Relaxed structures: ScHfN2

Films of ScHfN2 with (110) faces were cut to different thicknesses. Each has the bulk's composition, and bare surfaces. Indices refer to the conventional cell of the ordered crystal (P4/mmm). On the cubic axes of the simpler crystal in which Sc and Hf aren't told apart, (110) is of the type {100}. The in-plane lattice was held at the bulk's, and all atoms relaxed.

The (110) surface of ScHfN2 (P4/mmm), 4.5 Å film, relaxed in r2SCAN:
8
Lattice="4.4946 0 0 0 4.5078 0 0 0 15.2402" pbc="T T F"
N 0 0 6.501
Sc 0 2.254 6.521
N 2.247 2.254 6.498
Hf 2.247 0 6.586
Sc 0 0 8.719
N 2.247 0 8.742
N 0 2.254 8.74
Hf 2.247 2.254 8.654

The (110) surface of ScHfN2 (P4/mmm), 4.5 Å film, relaxed in PBEsol:
8
Lattice="4.4682 0 0 0 4.4804 0 0 0 15.2402" pbc="T T F"
N 0 0 6.495
Sc 0 2.24 6.539
N 2.234 2.24 6.488
Hf 2.234 0 6.597
Hf 2.234 2.24 8.643
Sc 0 0 8.702
N 0 2.24 8.745
N 2.234 0 8.752

The (110) surface of ScHfN2 (P4/mmm), 6.7 Å film, relaxed in r2SCAN:
12
Lattice="4.4946 0 0 0 4.5078 0 0 0 17.4804" pbc="T T F"
N 0 0 6.473
Sc 0 2.254 6.539
N 2.247 2.254 6.472
Hf 2.247 0 6.613
Sc 0 0 8.74
N 2.247 0 8.74
N 0 2.254 8.74
Hf 2.247 2.254 8.74
Hf 2.247 0 10.868
Sc 0 2.254 10.942
N 0 0 11.008
N 2.247 2.254 11.009

The (110) surface of ScHfN2 (P4/mmm), 6.7 Å film, relaxed in PBEsol:
12
Lattice="4.4682 0 0 0 4.4804 0 0 0 17.4804" pbc="T T F"
N 0 0 6.485
N 2.234 2.24 6.481
Hf 2.234 0 6.624
Sc 0 2.24 6.558
Sc 0 0 8.74
N 2.234 0 8.74
N 0 2.24 8.74
Hf 2.234 2.24 8.74
Hf 2.234 0 10.856
Sc 0 2.24 10.922
N 0 0 10.995
N 2.234 2.24 11

The (110) surface of ScHfN2 (P4/mmm), 9.0 Å film, relaxed in r2SCAN:
16
Lattice="4.4946 0 0 0 4.5078 0 0 0 19.7206" pbc="T T F"
N 0 0 6.479
Sc 0 2.254 6.548
N 2.247 2.254 6.484
Hf 2.247 0 6.598
N 2.247 0 8.666
N 0 2.254 8.693
Sc 0 0 8.769
Hf 2.247 2.254 8.786
Hf 2.247 0 10.934
N 0 0 11.028
Sc 0 2.254 10.952
N 2.247 2.254 11.055
Hf 2.247 2.254 13.122
Sc 0 0 13.173
N 2.247 0 13.236
N 0 2.254 13.241

The (110) surface of ScHfN2 (P4/mmm), 9.0 Å film, relaxed in PBEsol:
16
Lattice="4.4682 0 0 0 4.4804 0 0 0 19.7206" pbc="T T F"
N 0 0 6.497
N 2.234 2.24 6.5
Hf 2.234 0 6.617
Sc 0 2.24 6.572
N 2.234 0 8.681
N 0 2.24 8.702
Sc 0 0 8.775
Hf 2.234 2.24 8.789
Hf 2.234 0 10.932
Sc 0 2.24 10.946
N 0 0 11.019
N 2.234 2.24 11.04
Sc 0 0 13.148
Hf 2.234 2.24 13.104
N 2.234 0 13.22
N 0 2.24 13.223

The (110) surface of ScHfN2 (P4/mmm), 11.2 Å film, relaxed in r2SCAN:
20
Lattice="4.4946 0 0 0 4.5078 0 0 0 21.9608" pbc="T T F"
N 0 0 6.473
Sc 0 2.254 6.539
N 2.247 2.254 6.482
Hf 2.247 0 6.59
N 2.247 0 8.688
N 0 2.254 8.708
Sc 0 0 8.763
Hf 2.247 2.254 8.771
N 0 0 10.98
Hf 2.247 0 10.98
Sc 0 2.254 10.98
N 2.247 2.254 10.98
Sc 0 0 13.198
Hf 2.247 2.254 13.19
N 2.247 0 13.273
N 0 2.254 13.252
Hf 2.247 0 15.371
Sc 0 2.254 15.422
N 0 0 15.488
N 2.247 2.254 15.478

The (110) surface of ScHfN2 (P4/mmm), 11.2 Å film, relaxed in PBEsol:
20
Lattice="4.4682 0 0 0 4.4804 0 0 0 21.9608" pbc="T T F"
N 0 0 6.499
N 2.234 2.24 6.502
Hf 2.234 0 6.615
Sc 0 2.24 6.57
N 2.234 0 8.706
N 0 2.24 8.723
Sc 0 0 8.775
Hf 2.234 2.24 8.781
N 0 0 10.98
Hf 2.234 0 10.98
Sc 0 2.24 10.98
N 2.234 2.24 10.98
Sc 0 0 13.186
N 0 2.24 13.238
Hf 2.234 2.24 13.18
N 2.234 0 13.255
Hf 2.234 0 15.346
Sc 0 2.24 15.391
N 0 0 15.462
N 2.234 2.24 15.459
